Relaxed structures from a DFT study of Y on Hf's site in HfSiO4 (I41/amd)

They can include metastable forms and reference structures, such as a clean host or a free molecule. Learned potentials proposed many of the starting structures, and made any amorphous part.

A periodic cell (Hf15O64Si16Y, charge -1), relaxed in DD-RSH-CAM:
96
Lattice="6.5812 -6.5812 5.9708 6.5812 6.5812 5.9708 -6.5812 -6.5812 5.9708" pbc="T T T"
O -1.211 -1.646 2.665
O 1.211 -1.646 2.665
Si 0 -1.646 3.731
Hf 3.292 1.646 3.729
O 3.276 -2.851 4.141
O 3.276 -0.441 4.141
O 0.001 -2.857 4.796
O 0 -0.436 4.797
Hf -0.001 -4.933 5.228
Si 3.244 -1.646 5.219
O -4.49 -4.94 5.637
O -2.084 -4.934 5.646
O 2.085 -4.935 5.645
O 4.491 -4.94 5.636
O 2.085 1.642 5.645
O 4.491 1.647 5.636
O 2.024 -1.646 6.272
O 4.396 -1.646 6.322
Si -3.291 -4.936 6.717
Si 3.292 -4.936 6.716
Hf -0.001 -1.646 6.721
Y 6.583 -1.646 6.716
Si 3.292 1.643 6.716
Hf 6.582 4.935 6.712
O 0.001 -6.138 7.143
O 6.582 -3.831 7.111
O 0.001 -3.733 7.131
O 6.581 0.539 7.111
O 6.581 -6.203 7.16
O 6.581 2.912 7.161
O -3.293 -6.144 7.787
O 3.293 -6.143 7.787
O -3.287 -3.737 7.796
O 3.288 -3.737 7.796
O 3.288 0.445 7.796
O 3.293 2.851 7.787
Hf -3.294 -8.227 8.204
Hf 3.295 -8.227 8.207
Si 6.582 -4.984 8.214
Si 0 -4.932 8.213
Hf 3.304 -1.647 8.205
Si 6.582 1.692 8.214
O -1.21 -8.228 8.596
O 1.21 -8.228 8.595
O -1.207 -1.646 8.63
O 1.207 -1.646 8.63
O 5.332 -1.646 8.728
O 7.831 -1.646 8.729
O 5.376 -4.951 9.291
O 7.787 -4.952 9.292
O -1.212 -4.917 9.276
O 1.213 -4.917 9.275
O 5.376 1.659 9.291
O 7.787 1.659 9.292
Si 0 -8.228 9.672
Hf 3.29 -4.936 9.703
Si 0 -1.646 9.702
Si 6.581 -1.646 9.731
Hf 3.289 1.643 9.704
Hf 9.873 1.643 9.7
O 3.306 -9.433 10.112
O 3.305 -7.022 10.112
O 3.271 -2.859 10.128
O 9.892 -2.858 10.128
O 3.271 -0.434 10.128
O 9.892 -0.434 10.128
O 0 -9.477 10.675
O 0 -6.978 10.675
O 0 -2.853 10.774
O 6.582 -2.857 10.808
O 0 -0.439 10.774
O 6.582 -0.436 10.808
Hf 0.002 -11.504 11.2
Si 3.338 -8.227 11.19
Hf 0.001 -4.95 11.199
Hf 6.581 -4.941 11.198
Si 3.286 -1.646 11.19
Si 9.877 -1.646 11.191
O 2.091 -4.934 11.608
O 4.497 -4.939 11.617
O 4.558 -8.227 12.243
O 2.185 -8.227 12.292
O 2.087 -1.646 12.272
O 4.492 -1.646 12.261
O 8.671 -1.646 12.261
O 11.076 -1.646 12.273
Si 3.29 -4.938 12.687
Hf 6.581 -1.646 12.687
O 6.582 -6.14 13.102
O 6.582 -3.736 13.113
O 3.294 -6.137 13.767
O 3.288 -3.73 13.758
Hf 3.278 -8.228 14.174
Si 6.581 -4.942 14.184
O 5.369 -4.956 15.246
O 7.794 -4.956 15.246

A periodic cell (Hf15O64Si16Y, net moment 1 μB), relaxed in DD-RSH-CAM:
96
Lattice="6.5812 -6.5812 5.9708 6.5812 6.5812 5.9708 -6.5812 -6.5812 5.9708" pbc="T T T"
O -1.206 -1.663 2.658
O 1.207 -1.663 2.658
Si 0 -1.644 3.729
Hf 3.277 1.639 3.716
O 3.288 -2.85 4.139
O 3.274 -0.439 4.135
O 0 -2.864 4.787
O 0 -0.436 4.796
Si 3.246 -1.643 5.215
Hf 0 -4.935 5.271
O -4.496 -4.945 5.632
O -2.086 -4.936 5.646
O 2.087 -4.936 5.645
O 4.497 -4.945 5.632
O 2.111 1.645 5.633
O 4.543 1.603 5.683
O 2.029 -1.649 6.269
O 4.4 -1.625 6.32
Si -3.296 -4.937 6.713
Si 3.297 -4.937 6.713
Y 6.582 -1.755 6.703
Hf 0.001 -1.638 6.714
Si 3.302 1.639 6.721
Hf 6.581 4.954 6.698
O 0 -6.131 7.141
O 6.582 -3.869 7.108
O 0 -3.729 7.126
O 6.582 2.897 7.123
O 6.582 -6.219 7.163
O 6.581 0.515 7.218
O -3.298 -6.141 7.786
O 3.299 -6.141 7.786
O -3.3 -3.739 7.793
O 3.3 -3.738 7.792
O 3.292 0.444 7.805
O 3.294 2.849 7.786
Hf -3.289 -8.228 8.201
Hf 3.29 -8.228 8.2
Si 6.582 -5.01 8.22
Si 0 -4.923 8.202
Hf 3.295 -1.649 8.204
Si 6.581 1.834 8.291
O -1.208 -8.214 8.599
O 1.208 -8.213 8.599
O -1.206 -1.635 8.619
O 1.206 -1.635 8.619
O 5.335 -1.64 8.716
O 7.829 -1.639 8.717
O 5.379 -4.961 9.295
O 7.784 -4.961 9.295
O -1.209 -4.907 9.27
O 1.21 -4.907 9.271
O 5.362 1.689 9.287
O 7.801 1.689 9.287
Si 0 -8.215 9.677
Hf 3.305 -4.942 9.686
Si 0 -1.633 9.685
Si 6.582 -1.637 9.726
Hf 3.261 1.644 9.709
Hf 9.902 1.644 9.709
O 3.295 -9.431 10.11
O 3.308 -7.02 10.106
O 3.262 -2.87 10.132
O 9.901 -2.87 10.132
O 3.274 -0.439 10.125
O 9.889 -0.439 10.125
O 0 -9.483 10.664
O 0 -6.973 10.701
O 6.582 -2.851 10.8
O 0 -2.847 10.75
O 0 -0.437 10.767
O 6.581 -0.423 10.798
Hf 0 -4.91 11.102
Hf 0.001 -11.521 11.185
Si 3.336 -8.224 11.186
Hf 6.582 -4.934 11.201
Si 3.285 -1.651 11.19
Si 9.878 -1.651 11.189
O 4.471 -4.936 11.603
O 2.039 -4.978 11.653
O 4.553 -8.23 12.24
O 2.182 -8.206 12.291
O 2.083 -1.651 12.268
O 11.08 -1.651 12.268
O 4.493 -1.647 12.26
O 8.671 -1.647 12.259
Si 3.28 -4.943 12.692
Hf 6.582 -1.645 12.687
O 6.582 -6.131 13.087
O 6.582 -3.732 13.104
O 3.29 -6.137 13.776
O 3.288 -3.732 13.757
Hf 3.287 -8.23 14.175
Si 6.582 -4.938 14.172
O 5.375 -4.96 15.241
O 7.788 -4.96 15.241
